Relaxed structures: KNbO3

In KNbO3, a fraction x of the K atoms was replaced by Rb. Every composition used one cell of 10 atoms with 2 of these sites, and the atoms and the lattice relaxed.

KNbO3 (P4mm), relaxed in r2SCAN+rVV10 (our DFT code):
{"group": "P4mm", "cell": {"a": 3.97, "c": 4.07}, "sites": [["K", "1a", 0, 0, 0.0011], ["Nb", "1b", 0.5, 0.5, 0.4848], ["O", "1b", 0.5, 0.5, 0.0288], ["O", "2c", 0, 0.5, 0.5251]]}

KNbO3 (P4mm), relaxed in TM (VASP):
{"group": "P4mm", "cell": {"a": 3.983, "c": 4.107}, "sites": [["K", "1b", 0.5, 0.5, 0.0004], ["Nb", "1a", 0, 0, 0.481], ["O", "1a", 0, 0, 0.0308], ["O", "2c", 0, 0.5, 0.5263]]}

RbKNb2O6 (I4mm), relaxed in PBEsol (our DFT code):
{"group": "I4mm", "cell": {"a": 5.634, "c": 8.263}, "sites": [["K", "2a", 0, 0, 0.4984], ["Nb", "4b", 0, 0.5, 0.2404], ["O", "4b", 0, 0.5, 0.0172], ["O", "8c", 0.2495, 0.2495, 0.2624], ["Rb", "2a", 0, 0, 0.0015]]}

RbKNb2O6 (I4mm), relaxed in r2SCAN+rVV10 (our DFT code):
{"group": "I4mm", "cell": {"a": 5.637, "c": 8.279}, "sites": [["K", "2a", 0, 0, 0.4987], ["Nb", "4b", 0, 0.5, 0.24], ["O", "4b", 0, 0.5, 0.0176], ["O", "8c", 0.2495, 0.2495, 0.2623], ["Rb", "2a", 0, 0, 0.0016]]}

RbKNb2O6 (I4mm), relaxed in TM (VASP):
{"group": "I4mm", "cell": {"a": 5.656, "c": 8.341}, "sites": [["K", "2a", 0, 0, 0.4989], ["Nb", "4b", 0, 0.5, 0.2387], ["O", "4b", 0, 0.5, 0.0183], ["O", "8c", 0.2495, 0.2495, 0.2626], ["Rb", "2a", 0, 0, 0.0015]]}

RbNbO3 (P4mm), relaxed in r2SCAN (our DFT code):
{"group": "P4mm", "cell": {"a": 3.837, "c": 5.506}, "sites": [["Nb", "1a", 0, 0, 0.4436], ["O", "1a", 0, 0, 0.1207], ["O", "2c", 0, 0.5, 0.5327], ["Rb", "1b", 0.5, 0.5, 0.9352]]}
